Relaxed structures: PbCaH4

Films of PbCaH4 with (100) faces were cut to different thicknesses. Each has the bulk's composition, and bare surfaces. Indices refer to the conventional cell of the ordered crystal (Pmn21). The in-plane lattice was held at the bulk's, and all atoms relaxed.

The (100) surface of PbCaH4 (Pmn21), 5.4 Å film, relaxed in PBEsol:
18
Lattice="5.7963 0 0 0 7.0834 0 0 0 16.6147" pbc="T T F"
H 3.699 4.613 6.135
H 0.332 5.893 6.234
Pb 5.588 3.943 6.271
H 1.815 1.732 6.49
Ca 2.529 6.618 6.658
H 4.322 1.439 6.981
Pb 5.513 0.472 8.307
H 2.438 0.651 8.307
Ca 2.774 2.7 8.307
H 5.204 3.802 8.307
H 2.017 5.005 8.307
H 4.08 6.185 8.307
H 4.322 1.439 9.634
Ca 2.529 6.618 9.957
H 1.815 1.732 10.125
Pb 5.588 3.943 10.344
H 0.332 5.893 10.38
H 3.699 4.613 10.48

The (100) surface of PbCaH4 (Pmn21), 7.2 Å film, relaxed in PBEsol:
24
Lattice="5.7963 0 0 0 7.0834 0 0 0 18.4221" pbc="T T F"
H 3.366 4.267 6.238
Pb 0.145 3.998 6.375
H 0.527 6.608 6.534
H 4.074 1.152 6.712
H 1.156 2.186 6.713
Ca 2.774 6.325 6.772
H 1.493 4.655 7.842
Ca 2.927 2.81 8.04
H 5.115 3.326 8.007
Pb 5.682 0.657 8.086
H 4.296 6.011 8.411
H 2.384 0.506 8.527
H 3.412 4.047 9.895
H 1.501 2.47 10.011
Pb 0.114 4.198 10.336
Ca 2.87 6.352 10.382
H 0.681 6.868 10.415
H 4.303 1.113 10.58
Ca 3.022 2.783 11.65
H 1.723 4.694 11.71
H 4.64 5.728 11.709
H 5.269 3.066 11.888
Pb 5.652 0.456 12.047
H 2.431 0.725 12.185

The (100) surface of PbCaH4 (Pmn21), 9.0 Å film, relaxed in PBEsol:
30
Lattice="5.7963 0 0 0 7.0834 0 0 0 20.2295" pbc="T T F"
H 2.318 4.69 5.355
Pb 0.654 3.99 6.227
H 0.612 6.538 6.491
Ca 2.864 6.572 6.535
H 1.587 2.212 6.633
H 4.111 1.311 6.714
H 1.774 4.598 7.81
Pb 5.771 0.554 8.16
H 4.279 5.92 8.187
H 2.344 0.45 8.356
Ca 3.073 2.598 8.373
H 5.27 3.065 8.444
H 3.89 1.345 10.115
H 1.491 2.391 10.115
Pb 0.09 4.032 10.115
H 3.435 4.081 10.115
Ca 2.914 6.31 10.115
H 0.649 6.64 10.115
H 5.27 3.065 11.786
H 2.344 0.45 11.874
Ca 3.073 2.598 11.857
H 4.279 5.92 12.042
Pb 5.771 0.554 12.069
H 1.774 4.598 12.42
H 4.111 1.311 13.516
H 1.587 2.212 13.596
H 0.612 6.538 13.738
Ca 2.864 6.572 13.695
Pb 0.654 3.99 14.002
H 2.318 4.69 14.875
